Relaxed structures: Pb3HfTi2O9

Hydrostatic pressure was applied to Pb3HfTi2O9. The atoms and the lattice relaxed at each pressure.

Pb3HfTi2O9 (Cmmm), unstable to distortion according to a learned potential, relaxed in BLYP (SIESTA):
{"group": "Cmmm", "cell": {"a": 5.772, "b": 17.302, "c": 4.104}, "sites": [["Hf", "2c", 0, 0.5, 0.5], ["O", "2b", 0, 0.5, 0], ["O", "4f", 0.25, 0.25, 0.5], ["O", "4i", 0, 0.1709, 0], ["O", "8q", 0.2387, 0.0858, 0.5], ["Pb", "2a", 0, 0, 0], ["Pb", "4i", 0, 0.3226, 0], ["Ti", "4j", 0, 0.1653, 0.5]]}

Pb3HfTi2O9 (Cmmm), at 2 GPa, relaxed in r2SCAN (VASP):
{"group": "Cmmm", "cell": {"a": 5.635, "b": 16.895, "c": 4.006}, "sites": [["Hf", "2c", 0, 0.5, 0.5], ["O", "2b", 0, 0.5, 0], ["O", "4f", 0.25, 0.25, 0.5], ["O", "4i", 0, 0.172, 0], ["O", "8q", 0.2389, 0.0858, 0.5], ["Pb", "2a", 0, 0, 0], ["Pb", "4i", 0, 0.3235, 0], ["Ti", "4j", 0, 0.1661, 0.5]]}

Pb3HfTi2O9 (Cmmm), at 2 GPa, relaxed in PBEsol (VASP):
{"group": "Cmmm", "cell": {"a": 5.61, "b": 16.825, "c": 3.992}, "sites": [["Hf", "2c", 0, 0.5, 0.5], ["O", "2b", 0, 0.5, 0], ["O", "4f", 0.25, 0.25, 0.5], ["O", "4i", 0, 0.172, 0], ["O", "8q", 0.2388, 0.086, 0.5], ["Pb", "2a", 0, 0, 0], ["Pb", "4i", 0, 0.3237, 0], ["Ti", "4j", 0, 0.1664, 0.5]]}

Pb3HfTi2O9 (Cmmm), at 2 GPa, relaxed in BLYP (SIESTA):
{"group": "Cmmm", "cell": {"a": 5.746, "b": 17.221, "c": 4.088}, "sites": [["Hf", "2c", 0, 0.5, 0.5], ["O", "2b", 0, 0.5, 0], ["O", "4f", 0.25, 0.25, 0.5], ["O", "4i", 0, 0.1708, 0], ["O", "8q", 0.239, 0.0859, 0.5], ["Pb", "2a", 0, 0, 0], ["Pb", "4i", 0, 0.3236, 0], ["Ti", "4j", 0, 0.1658, 0.5]]}

Pb3HfTi2O9 (Cmmm), at 4 GPa, relaxed in r2SCAN (VASP):
{"group": "Cmmm", "cell": {"a": 5.615, "b": 16.835, "c": 3.993}, "sites": [["Hf", "2c", 0, 0.5, 0.5], ["O", "2b", 0, 0.5, 0], ["O", "4f", 0.25, 0.25, 0.5], ["O", "4i", 0, 0.1718, 0], ["O", "8q", 0.2391, 0.0859, 0.5], ["Pb", "2a", 0, 0, 0], ["Pb", "4i", 0, 0.3242, 0], ["Ti", "4j", 0, 0.1664, 0.5]]}

Pb3HfTi2O9 (Cmmm), at 4 GPa, relaxed in PBEsol (VASP):
{"group": "Cmmm", "cell": {"a": 5.59, "b": 16.764, "c": 3.979}, "sites": [["Hf", "2c", 0, 0.5, 0.5], ["O", "2b", 0, 0.5, 0], ["O", "4f", 0.25, 0.25, 0.5], ["O", "4i", 0, 0.1719, 0], ["O", "8q", 0.2391, 0.0861, 0.5], ["Pb", "2a", 0, 0, 0], ["Pb", "4i", 0, 0.3244, 0], ["Ti", "4j", 0, 0.1667, 0.5]]}

Pb3HfTi2O9 (Cmmm), at 4 GPa, relaxed in BLYP (SIESTA):
{"group": "Cmmm", "cell": {"a": 5.722, "b": 17.15, "c": 4.072}, "sites": [["Hf", "2c", 0, 0.5, 0.5], ["O", "2b", 0, 0.5, 0], ["O", "4f", 0.25, 0.25, 0.5], ["O", "4i", 0, 0.1708, 0], ["O", "8q", 0.2393, 0.086, 0.5], ["Pb", "2a", 0, 0, 0], ["Pb", "4i", 0, 0.3244, 0], ["Ti", "4j", 0, 0.1662, 0.5]]}

Pb3HfTi2O9 (Cmmm), at 6 GPa, relaxed in r2SCAN (VASP):
{"group": "Cmmm", "cell": {"a": 5.597, "b": 16.778, "c": 3.98}, "sites": [["Hf", "2c", 0, 0.5, 0.5], ["O", "2b", 0, 0.5, 0], ["O", "4f", 0.25, 0.25, 0.5], ["O", "4i", 0, 0.1717, 0], ["O", "8q", 0.2393, 0.086, 0.5], ["Pb", "2a", 0, 0, 0], ["Pb", "4i", 0, 0.3248, 0], ["Ti", "4j", 0, 0.1666, 0.5]]}

Pb3HfTi2O9 (Cmmm), at 6 GPa, relaxed in BLYP (SIESTA):
{"group": "Cmmm", "cell": {"a": 5.7, "b": 17.081, "c": 4.058}, "sites": [["Hf", "2c", 0, 0.5, 0.5], ["O", "2b", 0, 0.5, 0], ["O", "4f", 0.25, 0.25, 0.5], ["O", "4i", 0, 0.1707, 0], ["O", "8q", 0.2395, 0.0861, 0.5], ["Pb", "2a", 0, 0, 0], ["Pb", "4i", 0, 0.3252, 0], ["Ti", "4j", 0, 0.1665, 0.5]]}

Pb3HfTi2O9 (Cmmm), at 8 GPa, relaxed in r2SCAN (VASP):
{"group": "Cmmm", "cell": {"a": 5.579, "b": 16.725, "c": 3.968}, "sites": [["Hf", "2c", 0, 0.5, 0.5], ["O", "2b", 0, 0.5, 0], ["O", "4f", 0.25, 0.25, 0.5], ["O", "4i", 0, 0.1716, 0], ["O", "8q", 0.2395, 0.0861, 0.5], ["Pb", "2a", 0, 0, 0], ["Pb", "4i", 0, 0.3253, 0], ["Ti", "4j", 0, 0.1669, 0.5]]}

Pb3HfTi2O9 (Cmmm), at 8 GPa, relaxed in PBEsol (VASP):
{"group": "Cmmm", "cell": {"a": 5.553, "b": 16.652, "c": 3.954}, "sites": [["Hf", "2c", 0, 0.5, 0.5], ["O", "2b", 0, 0.5, 0], ["O", "4f", 0.25, 0.25, 0.5], ["O", "4i", 0, 0.1717, 0], ["O", "8q", 0.2394, 0.0862, 0.5], ["Pb", "2a", 0, 0, 0], ["Pb", "4i", 0, 0.3256, 0], ["Ti", "4j", 0, 0.1672, 0.5]]}

Pb3HfTi2O9 (Cmmm), at 8 GPa, relaxed in BLYP (SIESTA):
{"group": "Cmmm", "cell": {"a": 5.679, "b": 17.019, "c": 4.044}, "sites": [["Hf", "2c", 0, 0.5, 0.5], ["O", "2b", 0, 0.5, 0], ["O", "4f", 0.25, 0.25, 0.5], ["O", "4i", 0, 0.1707, 0], ["O", "8q", 0.2397, 0.0862, 0.5], ["Pb", "2a", 0, 0, 0], ["Pb", "4i", 0, 0.3258, 0], ["Ti", "4j", 0, 0.1668, 0.5]]}
